Relaxed structures from a DFT study of interstitial Zn in AlF3 (R-3c)

They can include metastable forms and reference structures, such as a clean host or a free molecule. Learned potentials proposed many of the starting structures, and made any amorphous part.

A periodic cell (Al38F114Zn, charge +2), relaxed in r2SCAN:
153
Lattice="0 0 -12.4844 7.326 9.8692 4.1615 12.21 -1.4099 -4.1615" pbc="T T T"
F 12.614 0.002 -15.603
Al 12.222 1.426 -14.575
F 6.309 0.341 -13.522
F 11.21 0.354 -13.494
F 8.739 1.074 -13.495
F 13.641 1.065 -13.527
F 11.79 2.824 -13.523
Al 4.849 0.019 -12.509
Al 9.766 -0.001 -12.543
Al 12.242 4.249 -12.509
F 5.896 3.887 -11.451
F 10.797 3.913 -11.468
F 15.666 3.899 -11.461
F 3.441 -0.328 -11.444
F 5.301 1.409 -11.448
F 8.338 3.148 -11.437
F 13.219 3.163 -11.449
F 12.643 5.641 -11.443
F 15.67 7.4 -11.442
F 18.101 8.124 -11.442
F 10.746 -1.031 -11.342
F 8.384 -0.334 -11.346
F 10.168 1.361 -11.34
Al 4.862 2.828 -10.43
Al 14.668 2.834 -10.43
Al 9.787 2.929 -10.446
Al 12.208 7.042 -10.392
Al 17.099 7.029 -10.413
F 2.014 -0.002 -9.351
F 6.938 -0.002 -9.362
F 11.742 0.003 -9.365
F 3.887 1.748 -9.364
F 8.781 1.703 -9.363
F 13.639 1.744 -9.386
F 6.322 2.481 -9.387
F 11.18 2.451 -9.362
F 4.467 4.229 -9.377
F 14.22 4.218 -9.364
F 6.339 5.964 -9.353
F 16.078 5.98 -9.365
F 13.641 6.715 -9.35
F 11.773 8.463 -9.366
Zn 9.775 0.001 -9.329
F 9.343 4.223 -9.338
F 11.208 5.96 -9.35
F 8.784 6.709 -9.342
F 16.677 8.442 -9.334
Al 2.453 1.413 -8.334
Al 7.211 1.44 -8.283
Al 12.294 1.494 -8.283
Al 4.893 5.635 -8.333
Al 14.647 5.627 -8.333
Al 9.784 5.654 -8.289
Al 7.339 9.856 -8.307
F 8.385 0.326 -7.384
F 10.738 1.03 -7.389
F 3.432 0.335 -7.268
F 13.196 0.342 -7.29
F 0.998 1.072 -7.277
F 5.856 1.064 -7.255
F 2.858 2.818 -7.289
F 7.756 2.799 -7.291
F 12.642 2.855 -7.254
F 5.899 4.547 -7.299
F 10.786 4.567 -7.268
F 15.661 4.573 -7.289
F 8.344 5.284 -7.275
F 13.223 5.319 -7.268
F 5.314 7.04 -7.287
F 10.213 7.053 -7.261
F 15.08 7.058 -7.274
F 8.341 8.793 -7.274
F 13.187 8.804 -7.305
Al 14.545 8.424 -6.284
Al 4.846 -0.02 -6.205
Al 9.766 -0.001 -6.175
Al 7.317 4.224 -6.24
Al 12.208 4.273 -6.205
Al 9.773 8.462 -6.231
F 11.21 -0.352 -5.228
F 6.307 -0.342 -5.195
F 4.435 1.397 -5.19
F 9.35 1.426 -5.23
F 14.211 1.429 -5.222
F 6.306 3.134 -5.222
F 11.199 3.168 -5.195
F 3.869 3.886 -5.215
F 8.745 3.879 -5.2
F 13.641 3.919 -5.19
F 6.881 5.622 -5.212
F 16.666 5.647 -5.227
F 11.774 5.666 -5.18
F 8.761 7.375 -5.206
F 13.648 7.393 -5.175
F 18.511 7.421 -5.2
F 6.316 8.114 -5.199
F 11.211 8.139 -5.189
F 16.113 8.166 -5.202
Al 4.873 2.813 -4.171
Al 14.649 2.831 -4.17
Al 7.325 7.01 -4.187
Al 9.769 2.839 -4.146
Al 17.123 6.936 -4.123
Al 12.187 7.059 -4.127
F 17.501 8.508 -3.22
F 2.844 0 -3.112
F 7.751 -0.002 -3.118
F 5.88 1.745 -3.126
F 10.772 1.745 -3.119
F 3.428 2.486 -3.136
F 8.339 2.465 -3.12
F 13.221 2.493 -3.126
F 5.309 4.22 -3.137
F 10.189 4.238 -3.113
F 15.087 4.247 -3.137
F 8.33 5.966 -3.121
F 13.227 5.995 -3.113
F 5.896 6.707 -3.127
F 10.762 6.729 -3.1
F 15.673 6.729 -3.131
F 7.758 8.428 -3.145
F 12.628 8.47 -3.106
Al 2.44 1.419 -2.077
Al 7.303 1.414 -2.09
Al 4.886 5.618 -2.107
Al 9.761 5.643 -2.07
Al 14.659 5.637 -2.078
Al 7.411 9.795 -2.124
F 3.871 4.577 -1.053
F 16.108 5.307 -1.061
F 16.066 8.795 -1.065
F 1.425 0.354 -1.038
F 3.868 1.097 -1.049
F 6.906 2.824 -1.043
F 8.76 4.566 -1.028
F 13.666 4.561 -1.049
F 6.308 5.314 -1.041
F 11.208 5.31 -1.043
F 9.323 7.05 -1.027
F 14.244 7.047 -1.039
F 11.184 8.775 -1.018
F 8.753 9.533 -1.016
Al 7.315 4.239 -0.011
Al 9.77 8.436 0.035
Al 14.632 8.452 0.016
F 3.44 3.161 1.025
F 13.21 8.116 1.049
F 7.761 5.625 1.055
F 5.917 7.36 1.066
F 10.767 7.367 1.062
F 8.327 8.113 1.054
Al 7.361 7.028 2.116
F 6.908 8.454 3.126

A periodic cell (Al38F114Zn, charge +2), relaxed in r2SCAN:
153
Lattice="0 0 -12.4844 7.326 9.8692 4.1615 12.21 -1.4099 -4.1615" pbc="T T T"
F 12.64 -0.025 -15.631
Al 12.309 1.334 -14.596
F 6.32 0.332 -13.494
F 11.185 0.378 -13.534
F 8.788 1.128 -13.531
F 13.646 1.075 -13.494
F 11.725 2.816 -13.53
Al 9.802 -0.091 -12.436
Al 4.857 0.005 -12.447
Al 12.273 4.303 -12.434
F 8.344 -0.321 -11.458
F 10.18 1.443 -11.524
F 8.37 3.151 -11.522
F 13.2 3.154 -11.457
F 10.754 3.863 -11.524
F 15.638 3.895 -11.461
F 10.806 -1.1 -11.426
F 3.432 -0.322 -11.422
F 5.3 1.416 -11.43
F 3.427 3.149 -11.426
F 5.854 3.877 -11.425
F 12.643 5.677 -11.423
F 15.664 7.4 -11.446
F 18.107 8.124 -11.447
Al 4.848 2.799 -10.369
Al 9.768 2.818 -10.364
Al 14.649 2.827 -10.402
Al 17.099 7.038 -10.424
Al 12.211 7.089 -10.369
F 6.918 -0.003 -9.366
F 11.793 -0.009 -9.358
F 8.744 1.75 -9.387
F 13.637 1.762 -9.364
F 6.307 2.478 -9.358
F 11.205 2.465 -9.388
F 4.435 4.218 -9.355
F 9.355 4.24 -9.387
F 14.216 4.249 -9.384
F 6.305 5.956 -9.382
F 11.203 5.987 -9.358
F 16.087 5.992 -9.374
F 8.748 6.699 -9.363
F 13.646 6.738 -9.355
F 16.675 8.482 -9.386
F 1.998 -0.002 -9.349
F 3.861 1.723 -9.34
F 11.773 8.482 -9.342
Al 2.45 1.382 -8.285
Al 7.314 1.404 -8.315
Al 12.219 1.399 -8.315
Al 4.87 5.637 -8.334
Al 9.77 5.651 -8.315
Al 14.657 5.651 -8.335
F 3.446 0.311 -7.26
F 8.346 0.343 -7.288
F 13.227 0.338 -7.276
F 1.005 1.06 -7.269
F 5.891 1.062 -7.276
F 10.777 1.071 -7.279
F 2.851 2.814 -7.271
F 7.75 2.816 -7.277
F 12.62 2.823 -7.286
F 5.873 4.566 -7.288
F 10.776 4.567 -7.278
F 15.661 4.57 -7.3
F 8.336 5.285 -7.287
F 13.229 5.317 -7.289
F 5.305 7.046 -7.298
F 10.186 7.054 -7.276
F 15.092 7.066 -7.3
F 8.327 8.788 -7.281
F 13.224 8.81 -7.272
Al 9.774 -0.031 -6.263
Al 7.297 4.237 -6.262
Al 12.232 4.249 -6.262
Al 4.887 -0.009 -6.231
Al 9.759 8.459 -6.232
Al 14.661 8.456 -6.242
F 6.319 -0.334 -5.188
F 11.195 -0.342 -5.197
F 4.453 1.413 -5.206
F 9.338 1.388 -5.189
F 14.222 1.408 -5.188
F 6.317 3.162 -5.196
F 11.22 3.165 -5.185
F 3.87 3.916 -5.211
F 8.743 3.905 -5.186
F 13.644 3.883 -5.205
F 6.907 5.643 -5.205
F 11.792 5.637 -5.198
F 16.681 5.629 -5.213
F 8.761 7.382 -5.189
F 13.666 7.378 -5.212
F 18.548 7.369 -5.195
F 6.312 8.135 -5.198
F 11.207 8.124 -5.205
F 16.108 8.121 -5.222
Al 9.767 2.816 -4.274
Al 4.852 2.839 -4.187
Al 14.663 2.821 -4.17
Al 17.102 7.037 -4.173
Al 7.318 7.057 -4.171
Al 12.244 7.066 -4.188
F 2.891 0.007 -3.098
F 7.761 0.014 -3.115
F 5.867 1.752 -3.145
F 3.446 2.492 -3.119
F 13.199 2.482 -3.115
F 5.309 4.223 -3.123
F 15.062 4.223 -3.122
F 8.345 5.96 -3.115
F 13.214 5.977 -3.125
F 5.905 6.7 -3.122
F 10.795 6.726 -3.146
F 15.664 6.71 -3.138
F 7.767 8.441 -3.104
F 17.529 8.441 -3.128
F 12.644 8.455 -3.118
F 10.739 1.796 -3.033
F 8.393 2.486 -3.037
F 10.165 4.17 -3.026
Al 2.446 1.416 -2.07
Al 7.211 1.36 -2.112
Al 4.871 5.639 -2.101
Al 14.658 5.649 -2.102
Al 9.783 5.764 -2.11
Al 7.359 9.847 -2.047
Zn 9.767 2.826 -1.298
F 13.62 4.56 -1.062
F 6.332 5.284 -1.061
F 16.07 5.295 -1.051
F 1.432 0.329 -1.044
F 3.884 1.088 -1.025
F 6.948 2.812 -1.05
F 8.789 4.52 -1.041
F 3.888 4.563 -1.038
F 11.172 5.266 -1.047
F 14.217 7.038 -1.038
F 9.337 7.051 -1.01
F 11.211 8.78 -1.026
F 16.078 8.798 -1.044
F 8.784 9.53 -1.017
Al 14.648 8.447 -0.009
Al 9.786 8.48 0.039
Al 7.23 4.245 0.05
F 7.758 5.623 1.029
F 5.9 7.364 1.024
F 10.788 7.388 1.053
F 8.346 8.109 1.052
F 13.225 8.144 1.057
Al 7.319 7.042 2.082
F 6.882 8.443 3.111
Al 7.323 9.831 4.135

A periodic cell (Al38F114Zn, charge +1, atomic moments summing to 0.7 μB), relaxed in r2SCAN:
153
Lattice="0 0 -12.4844 7.326 9.8692 4.1615 12.21 -1.4099 -4.1615" pbc="T T T"
F 12.644 0.003 -15.608
Al 12.216 1.409 -14.558
F 6.335 0.333 -13.519
F 11.216 0.346 -13.506
F 8.777 1.092 -13.506
F 13.647 1.076 -13.527
F 11.782 2.831 -13.531
Al 4.891 0.001 -12.495
Al 9.783 0.027 -12.46
Al 12.191 4.245 -12.496
F 3.455 -0.327 -11.458
F 5.315 1.407 -11.45
F 13.188 3.163 -11.451
F 15.668 7.414 -11.461
F 18.12 8.148 -11.451
F 10.779 -1.067 -11.438
F 8.342 -0.335 -11.437
F 10.209 1.422 -11.426
F 3.455 3.163 -11.444
F 8.338 3.155 -11.441
F 15.674 3.848 -11.436
F 5.897 3.889 -11.443
F 10.769 3.902 -11.446
F 12.631 5.643 -11.445
Al 12.205 -1.381 -10.385
Al 4.888 2.807 -10.414
Al 9.766 2.829 -10.396
Al 14.565 2.773 -10.433
Al 12.19 7.061 -10.423
Al 17.095 7.148 -10.432
F 2.016 0.003 -9.377
F 6.885 -0.004 -9.366
F 3.874 1.747 -9.369
F 8.753 1.743 -9.369
F 13.593 1.743 -9.371
F 6.314 2.478 -9.361
F 4.47 4.222 -9.36
F 9.339 4.235 -9.364
F 14.275 4.227 -9.364
F 6.321 5.989 -9.361
F 11.198 5.978 -9.377
F 15.995 6.132 -9.365
F 8.761 6.715 -9.369
F 13.598 6.715 -9.354
F 11.779 8.468 -9.377
F 16.691 8.508 -9.371
F 11.761 0.01 -9.346
F 11.189 2.494 -9.345
Al 4.883 5.642 -8.384
Al 2.437 1.398 -8.338
Al 7.322 1.39 -8.336
Al 12.181 1.412 -8.299
Al 9.781 5.644 -8.337
Al 14.57 5.679 -8.292
F 3.45 0.338 -7.291
F 8.331 0.331 -7.285
F 13.214 0.345 -7.276
F 1.007 1.083 -7.28
F 5.892 1.071 -7.285
F 10.759 1.084 -7.266
F 2.839 2.816 -7.301
F 7.759 2.797 -7.293
F 12.63 2.822 -7.277
F 5.922 4.608 -7.267
F 10.769 4.563 -7.28
F 15.668 4.614 -7.287
F 8.351 5.286 -7.299
F 13.186 5.295 -7.274
F 5.258 7.063 -7.276
F 10.193 7.051 -7.29
F 15.051 7.054 -7.269
F 8.337 8.799 -7.286
F 13.219 8.798 -7.287
Al 4.884 -0.022 -6.263
Al 7.41 4.182 -6.27
Al 9.785 8.473 -6.263
Al 9.762 -0.003 -6.235
Al 12.188 4.213 -6.223
Al 14.646 8.468 -6.235
Zn 4.88 5.635 -5.258
F 6.318 -0.337 -5.216
F 11.209 -0.337 -5.208
F 4.478 1.37 -5.191
F 9.341 1.396 -5.184
F 14.23 1.406 -5.198
F 11.207 3.133 -5.184
F 6.298 3.197 -5.203
F 3.79 3.74 -5.209
F 8.792 3.852 -5.213
F 13.638 3.89 -5.203
F 7.076 5.637 -5.199
F 11.77 5.629 -5.198
F 16.681 5.648 -5.204
F 8.781 7.424 -5.194
F 13.637 7.382 -5.208
F 18.525 7.394 -5.203
F 6.29 8.082 -5.205
F 11.208 8.126 -5.215
F 16.078 8.124 -5.197
Al 14.641 2.816 -4.155
Al 12.204 7.044 -4.173
Al 17.094 7.063 -4.154
Al 4.892 2.73 -4.131
Al 9.782 2.796 -4.138
Al 7.398 7.102 -4.13
F 2.866 0.004 -3.127
F 7.757 -0.001 -3.118
F 5.914 1.726 -3.109
F 10.776 1.728 -3.104
F 3.458 2.463 -3.11
F 8.335 2.48 -3.116
F 13.212 2.483 -3.12
F 5.264 4.217 -3.13
F 10.189 4.224 -3.114
F 15.069 4.23 -3.121
F 8.35 5.999 -3.106
F 13.21 5.974 -3.128
F 5.927 6.686 -3.125
F 10.775 6.713 -3.127
F 15.66 6.708 -3.123
F 7.758 8.493 -3.113
F 12.638 8.451 -3.135
F 17.52 8.466 -3.12
Al 2.438 1.404 -2.075
Al 7.352 1.402 -2.06
Al 9.777 5.642 -2.074
Al 14.636 5.645 -2.092
Al 4.883 5.641 -2.036
F 11.199 8.789 -1.054
F 1.445 0.329 -1.043
F 3.883 1.075 -1.047
F 6.908 2.82 -1.041
F 3.863 4.574 -1.044
F 8.763 4.574 -1.035
F 13.64 4.574 -1.036
F 6.318 5.289 -1.044
F 11.204 5.321 -1.042
F 16.073 5.299 -1.042
F 9.34 7.058 -1.046
F 14.226 7.052 -1.047
F 16.084 8.794 -1.042
F 8.756 9.552 -1.037
Al 0.02 0.011 -0.012
Al 7.335 4.225 0.008
Al 9.764 8.469 -0.011
Al 14.643 8.471 -0.015
F 7.744 5.644 1.039
F 5.894 7.395 1.042
F 10.766 7.39 1.028
F 8.334 8.133 1.034
F 13.218 8.124 1.033
Al 7.337 7.062 2.071
F 6.906 8.461 3.125

A periodic cell (Al16F48Zn, charge +2), relaxed in HSE06:
65
Lattice="-4.884 -8.4593 0 -9.768 0 0 -4.884 -2.8198 -8.323" pbc="T T T"
Al -19.504 -11.262 -8.317
Al -14.667 -11.275 -8.321
Al -17.07 -7.077 -8.318
Al -12.193 -7.053 -8.3
F -14.204 -9.883 -7.284
F -9.316 -9.871 -7.295
F -16.075 -8.139 -7.299
F -11.175 -8.132 -7.326
F -13.639 -7.4 -7.33
F -8.74 -7.38 -7.285
F -6.865 -5.66 -7.264
F -11.775 -5.629 -7.326
F -13.642 -3.897 -7.282
F -8.767 -3.9 -7.27
F -11.198 -3.148 -7.3
F -6.298 -3.141 -7.265
Al -14.657 -8.464 -6.278
Al -9.741 -8.479 -6.277
Al -12.187 -4.212 -6.277
Al -7.313 -4.236 -6.34
F -15.642 -9.515 -5.208
F -10.785 -9.539 -5.225
F -13.218 -8.768 -5.237
F -8.336 -8.804 -5.209
F -10.198 -7.081 -5.237
F -15.051 -7.029 -5.227
F -13.168 -5.305 -5.233
F -10.748 -4.586 -5.226
F -12.606 -2.831 -5.211
F -8.289 -5.258 -5.119
F -5.939 -4.563 -5.107
F -7.713 -2.875 -5.121
Al -17.079 -9.871 -4.201
Al -12.217 -9.758 -4.206
Al -14.524 -5.683 -4.204
Al -9.843 -5.719 -4.207
Zn -7.311 -4.235 -3.318
F -11.76 -8.456 -3.116
F -6.895 -8.46 -3.138
F -13.628 -6.735 -3.118
F -8.731 -6.681 -3.137
F -11.201 -5.974 -3.12
F -6.322 -5.942 -3.136
F -9.283 -4.235 -3.138
F -4.477 -4.24 -3.131
F -11.178 -2.479 -3.139
F -6.328 -2.528 -3.137
F -8.724 -1.777 -3.136
F -3.86 -1.762 -3.141
Al -12.195 -7.052 -2.05
Al -7.339 -7.144 -2.046
Al -9.818 -2.752 -2.045
Al -4.775 -2.8 -2.043
F -10.753 -7.381 -1.05
F -12.625 -5.634 -1.052
F -7.713 -5.609 -1.136
F -5.914 -3.893 -1.132
F -8.3 -3.196 -1.138
F -5.292 -1.42 -1.051
F -8.335 -8.154 -1.022
F -13.204 -8.131 -1.047
F -5.89 -7.39 -1.047
F -10.754 -3.885 -1.048
F -3.4 -3.153 -1.021
F -10.195 -1.384 -1.022

A periodic cell (Al16F48Zn, charge +1, net moment 1 μB), relaxed in HSE06:
65
Lattice="-4.884 -8.4593 0 -9.768 0 0 -4.884 -2.8198 -8.323" pbc="T T T"
Al -19.507 -11.274 -8.319
Al -14.651 -11.274 -8.319
Al -17.079 -7.068 -8.319
Al -12.195 -7.052 -8.299
F -14.207 -9.875 -7.292
F -9.313 -9.872 -7.296
F -16.078 -8.14 -7.298
F -11.169 -8.118 -7.313
F -13.632 -7.409 -7.315
F -8.746 -7.385 -7.295
F -6.898 -5.655 -7.279
F -11.785 -5.632 -7.312
F -13.633 -3.899 -7.294
F -8.749 -3.881 -7.28
F -6.288 -3.165 -7.281
F -11.196 -3.147 -7.299
Al -14.65 -8.47 -6.274
Al -9.74 -8.47 -6.273
Al -12.195 -4.217 -6.274
Al -7.311 -4.233 -6.299
F -15.643 -9.53 -5.217
F -10.775 -9.512 -5.247
F -13.218 -8.778 -5.226
F -8.324 -8.799 -5.218
F -10.188 -7.074 -5.227
F -15.035 -7.05 -5.25
F -13.178 -5.301 -5.225
F -8.351 -5.272 -5.202
F -10.773 -4.592 -5.248
F -5.89 -4.613 -5.203
F -12.617 -2.826 -5.219
F -7.691 -2.81 -5.204
Al -17.079 -9.872 -4.202
Al -12.197 -9.783 -4.204
Al -14.559 -5.685 -4.204
Al -9.829 -5.688 -4.204
Zn -7.311 -4.233 -3.154
F -6.902 -8.492 -3.128
F -11.78 -8.433 -3.137
F -13.598 -6.722 -3.139
F -8.724 -6.675 -3.133
F -6.217 -6.133 -3.138
F -11.209 -6.003 -3.139
F -9.503 -4.233 -3.135
F -4.491 -4.236 -3.132
F -11.203 -2.46 -3.131
F -6.215 -2.335 -3.136
F -8.72 -1.789 -3.135
F -3.829 -1.75 -3.131
Al -12.195 -7.052 -2.066
Al -7.314 -7.138 -2.064
Al -9.826 -2.778 -2.064
Al -4.794 -2.782 -2.064
F -7.69 -5.656 -1.065
F -12.622 -5.638 -1.051
F -5.887 -3.848 -1.062
F -8.354 -3.191 -1.063
F -13.204 -8.128 -1.049
F -8.332 -8.144 -1.039
F -10.758 -7.388 -1.05
F -5.888 -7.411 -1.025
F -10.776 -3.873 -1.024
F -3.412 -3.162 -1.04
F -10.187 -1.39 -1.042
F -5.268 -1.41 -1.026

A periodic cell (Al16F48Zn), relaxed in HSE06:
65
Lattice="-4.884 -8.4593 0 -9.768 0 0 -4.884 -2.8198 -8.323" pbc="T T T"
Al -17.103 -7.072 -8.317
Al -12.217 -7.065 -8.311
Al -14.651 -2.832 -8.316
Al -9.783 -2.83 -8.316
F -14.244 -9.885 -7.29
F -9.336 -9.884 -7.29
F -16.098 -8.147 -7.291
F -11.192 -8.12 -7.29
F -13.642 -7.426 -7.288
F -8.761 -7.41 -7.288
F -11.819 -5.651 -7.288
F -6.93 -5.659 -7.289
F -13.644 -3.899 -7.291
F -8.755 -3.882 -7.291
F -11.214 -3.16 -7.287
F -6.305 -3.191 -7.285
Al -14.666 -8.48 -6.263
Al -9.768 -8.477 -6.262
Al -12.218 -4.236 -6.262
Al -7.333 -4.245 -6.267
F -10.806 -9.516 -5.259
F -15.045 -7.062 -5.256
F -8.415 -5.325 -5.288
F -10.802 -4.616 -5.256
F -5.857 -4.643 -5.285
F -7.73 -2.768 -5.286
F -15.673 -9.534 -5.21
F -13.245 -8.796 -5.213
F -8.351 -8.819 -5.208
F -10.206 -7.088 -5.213
F -13.204 -5.307 -5.215
F -12.63 -2.836 -5.21
Al -12.22 -9.829 -4.192
Al -14.609 -5.68 -4.191
Al -9.822 -5.684 -4.193
Al -12.218 -1.424 -4.18
F -11.832 -8.432 -3.152
F -13.589 -6.713 -3.155
F -6.948 -8.516 -3.105
F -8.758 -6.714 -3.13
F -6.151 -6.285 -3.123
F -11.222 -6.048 -3.148
F -9.686 -4.241 -3.131
Zn -7.334 -4.245 -3.125
F -4.48 -4.245 -3.126
F -11.224 -2.438 -3.104
F -6.157 -2.209 -3.13
F -8.76 -1.772 -3.126
F -3.824 -1.776 -3.102
Al -12.216 -7.064 -2.076
Al -7.337 -7.12 -2.063
Al -9.822 -2.803 -2.063
Al -4.843 -2.809 -2.063
F -8.363 -8.153 -1.045
F -13.236 -8.127 -1.05
F -10.79 -7.413 -1.044
F -5.924 -7.435 -0.995
F -12.631 -5.652 -1.047
F -7.731 -5.724 -0.966
F -10.801 -3.873 -1
F -5.856 -3.85 -0.969
F -8.417 -3.164 -0.966
F -3.435 -3.179 -1.042
F -10.207 -1.401 -1.041
F -5.28 -1.427 -0.998

A periodic cell (Al16F48Zn, charge +2), relaxed in DD-RSH-CAM:
65
Lattice="-4.884 -8.4593 0 -9.768 0 0 -4.884 -2.8198 -8.323" pbc="T T T"
Al -19.504 -11.262 -8.321
Al -17.07 -7.077 -8.322
Al -12.195 -7.053 -8.3
F -14.341 -9.882 -7.284
F -9.453 -9.87 -7.297
F -16.006 -8.022 -7.3
F -11.115 -8.018 -7.316
F -13.574 -7.507 -7.321
F -8.674 -7.498 -7.287
F -6.995 -5.656 -7.269
F -11.901 -5.634 -7.316
F -13.572 -3.782 -7.285
F -8.701 -3.796 -7.275
F -11.13 -3.269 -7.302
F -6.237 -3.251 -7.271
Al -14.657 -8.465 -6.273
Al -9.74 -8.479 -6.272
Al -12.188 -4.213 -6.272
Al -7.313 -4.232 -6.332
F -15.71 -9.402 -5.205
F -10.841 -9.436 -5.216
F -13.283 -8.891 -5.227
F -8.4 -8.92 -5.207
F -10.055 -7.073 -5.228
F -14.936 -7.029 -5.22
F -13.246 -5.187 -5.224
F -10.807 -4.688 -5.218
F -12.472 -2.83 -5.209
F -8.329 -5.168 -5.115
F -5.995 -4.643 -5.107
F -7.616 -2.882 -5.115
Al -17.079 -9.872 -4.197
Al -12.218 -9.781 -4.199
Al -14.547 -5.669 -4.197
Al -9.822 -5.707 -4.199
Zn -7.31 -4.235 -3.336
F -11.881 -8.466 -3.115
F -7.019 -8.452 -3.138
F -13.575 -6.622 -3.118
F -8.671 -6.574 -3.133
F -11.13 -6.075 -3.118
F -6.308 -5.977 -3.141
F -9.319 -4.231 -3.143
F -4.6 -4.243 -3.128
F -6.307 -2.498 -3.142
F -11.111 -2.377 -3.139
F -8.661 -1.882 -3.133
F -3.806 -1.872 -3.142
Al -12.195 -7.052 -2.056
Al -7.337 -7.123 -2.052
Al -9.8 -2.764 -2.053
Al -4.794 -2.811 -2.052
F -10.821 -7.496 -1.053
F -5.944 -7.492 -1.058
F -12.495 -5.636 -1.056
F -7.603 -5.601 -1.138
F -10.815 -3.785 -1.058
F -5.975 -3.802 -1.131
F -8.347 -3.293 -1.138
F -5.173 -1.417 -1.062
F -13.268 -8.017 -1.05
F -8.396 -8.03 -1.027
F -3.477 -3.269 -1.026
F -10.056 -1.393 -1.028
Al -9.779 -8.456 0

A periodic cell (Al16F48Zn, charge +1, net moment 1 μB), relaxed in DD-RSH-CAM:
65
Lattice="-4.884 -8.4593 0 -9.768 0 0 -4.884 -2.8198 -8.323" pbc="T T T"
Al -12.195 -7.052 -8.297
F -14.345 -9.875 -7.292
F -9.454 -9.872 -7.296
F -16.007 -8.018 -7.298
F -11.107 -8.001 -7.304
F -13.561 -7.523 -7.306
F -8.678 -7.504 -7.296
F -7.031 -5.651 -7.287
F -11.919 -5.636 -7.303
F -13.565 -3.781 -7.294
F -8.68 -3.768 -7.288
F -11.126 -3.27 -7.3
F -6.225 -3.282 -7.29
Al -14.649 -8.47 -6.269
Al -9.74 -8.468 -6.269
Al -12.196 -4.218 -6.269
Al -7.311 -4.232 -6.3
F -15.713 -9.41 -5.215
F -10.838 -9.397 -5.236
F -13.284 -8.908 -5.22
F -8.392 -8.919 -5.216
F -14.904 -7.052 -5.24
F -10.042 -7.066 -5.222
F -13.258 -5.179 -5.219
F -8.41 -5.156 -5.203
F -10.841 -4.704 -5.238
F -5.961 -4.722 -5.204
F -12.478 -2.824 -5.218
F -7.561 -2.817 -5.205
Al -17.079 -9.872 -4.198
Al -12.195 -9.801 -4.198
Al -14.576 -5.678 -4.198
Al -9.815 -5.677 -4.198
Zn -7.311 -4.233 -3.155
F -7.045 -8.48 -3.132
F -11.922 -8.446 -3.133
F -13.538 -6.594 -3.135
F -8.656 -6.558 -3.133
F -6.18 -6.198 -3.139
F -11.127 -6.121 -3.136
F -9.579 -4.233 -3.136
F -4.627 -4.236 -3.132
F -11.122 -2.342 -3.134
F -6.177 -2.271 -3.137
F -8.653 -1.907 -3.135
F -3.768 -1.879 -3.135
Al -12.195 -7.052 -2.07
Al -7.312 -7.12 -2.069
Al -9.811 -2.789 -2.069
Al -4.81 -2.789 -2.069
F -13.272 -8.008 -1.05
F -10.827 -7.507 -1.052
F -12.484 -5.639 -1.054
F -7.559 -5.649 -1.062
F -5.958 -3.738 -1.06
F -8.414 -3.307 -1.061
F -8.398 -8.014 -1.044
F -5.951 -7.527 -1.036
F -10.844 -3.761 -1.034
F -3.491 -3.283 -1.045
F -10.042 -1.398 -1.047
F -5.136 -1.406 -1.037
Al -14.624 -8.456 -0.001
Al -9.765 -8.454 -0.001
Al -12.196 -4.247 -0.001

A periodic cell (Al16F48Zn), relaxed in DD-RSH-CAM:
65
Lattice="-4.884 -8.4593 0 -9.768 0 0 -4.884 -2.8198 -8.323" pbc="T T T"
Al -12.218 -7.065 -8.298
F -14.382 -9.884 -7.289
F -9.48 -9.884 -7.289
F -16.026 -8.024 -7.29
F -11.127 -8.003 -7.279
F -13.574 -7.539 -7.277
F -8.692 -7.529 -7.288
F -11.95 -5.652 -7.278
F -7.065 -5.658 -7.3
F -13.574 -3.779 -7.292
F -8.689 -3.769 -7.302
F -11.141 -3.287 -7.288
F -6.241 -3.307 -7.297
Al -14.665 -8.479 -6.256
Al -9.768 -8.477 -6.256
Al -12.219 -4.237 -6.256
Al -7.333 -4.244 -6.28
F -8.478 -5.2 -5.293
F -5.935 -4.758 -5.29
F -7.59 -2.776 -5.291
F -15.745 -9.412 -5.208
F -10.87 -9.398 -5.243
F -13.312 -8.925 -5.209
F -8.421 -8.944 -5.206
F -14.912 -7.064 -5.241
F -10.06 -7.081 -5.21
F -13.284 -5.184 -5.211
F -10.872 -4.732 -5.24
F -12.487 -2.834 -5.208
Al -12.218 -9.842 -4.187
Al -14.623 -5.674 -4.186
Al -9.81 -5.676 -4.187
Al -12.217 -1.424 -4.173
F -7.097 -8.502 -3.111
F -11.979 -8.446 -3.144
F -13.53 -6.577 -3.147
F -8.699 -6.612 -3.13
F -6.116 -6.35 -3.125
F -11.137 -6.169 -3.142
F -9.763 -4.244 -3.129
Zn -7.333 -4.245 -3.127
F -4.599 -4.245 -3.127
F -11.138 -2.32 -3.112
F -6.118 -2.141 -3.129
F -8.699 -1.877 -3.126
F -3.763 -1.911 -3.11
Al -12.217 -7.064 -2.082
Al -7.335 -7.105 -2.069
Al -9.81 -2.813 -2.069
Al -4.855 -2.815 -2.068
F -13.306 -8.003 -1.05
F -8.43 -8.023 -1.048
F -5.989 -7.552 -1.011
F -10.863 -7.536 -1.046
F -12.489 -5.653 -1.048
F -7.591 -5.713 -0.963
F -10.871 -3.759 -1.015
F -5.933 -3.732 -0.963
F -8.478 -3.288 -0.963
F -3.514 -3.302 -1.044
F -10.059 -1.408 -1.045
F -5.145 -1.424 -1.014
Al -12.218 -4.252 0
Al -9.768 -0.012 0.001
Al -4.897 -0.01 0.001
